Relaxed structures: Sn4S3Se

A uniaxial stress strained Sn4S3Se along [100]. Positive strain is tensile. Indices refer to the conventional cell of the ordered crystal (Imm2). The atoms and the rest of the lattice relaxed, so that the only stress is the imposed one.

Sn4S3Se (Imm2), -1% uniaxial strain along [100], relaxed in rev-vdW-DF2 (VASP):
{"group": "Imm2", "cell": {"a": 4.091, "b": 8.333, "c": 11.588}, "sites": [["S", "2b", 0, 0.5, 0.6518], ["S", "4d", 0, 0.2501, 0.3513], ["Se", "2a", 0, 0, 0.6396], ["Sn", "2a", 0, 0, 0.8758], ["Sn", "2b", 0, 0.5, 0.8772], ["Sn", "4d", 0, 0.2409, 0.1265]]}

Sn4S3Se (Imm2), -2% uniaxial strain along [100], relaxed in rev-vdW-DF2 (VASP):
{"group": "Imm2", "cell": {"a": 4.05, "b": 8.377, "c": 11.597}, "sites": [["S", "2b", 0, 0.5, 0.6522], ["S", "4d", 0, 0.2501, 0.351], ["Se", "2a", 0, 0, 0.64], ["Sn", "2a", 0, 0, 0.8761], ["Sn", "2b", 0, 0.5, 0.8776], ["Sn", "4d", 0, 0.2408, 0.1261]]}

Sn4S3Se (Imm2), -3% uniaxial strain along [100], relaxed in rev-vdW-DF2 (VASP):
{"group": "Imm2", "cell": {"a": 4.009, "b": 8.422, "c": 11.605}, "sites": [["S", "2b", 0, 0.5, 0.6526], ["S", "4d", 0, 0.2501, 0.3506], ["Se", "2a", 0, 0, 0.6404], ["Sn", "2a", 0, 0, 0.8764], ["Sn", "2b", 0, 0.5, 0.8781], ["Sn", "4d", 0, 0.2406, 0.1257]]}

Sn4S3Se (Imm2), -3% uniaxial strain along [100], other dimensions held, relaxed in rev-vdW-DF2 (VASP):
{"group": "Imm2", "cell": {"a": 4.009, "b": 8.295, "c": 11.577}, "sites": [["S", "2b", 0, 0.5, 0.6532], ["S", "4d", 0, 0.2502, 0.3502], ["Se", "2a", 0, 0, 0.6407], ["Sn", "2a", 0, 0, 0.8776], ["Sn", "2b", 0, 0.5, 0.8794], ["Sn", "4d", 0, 0.2405, 0.1244]]}
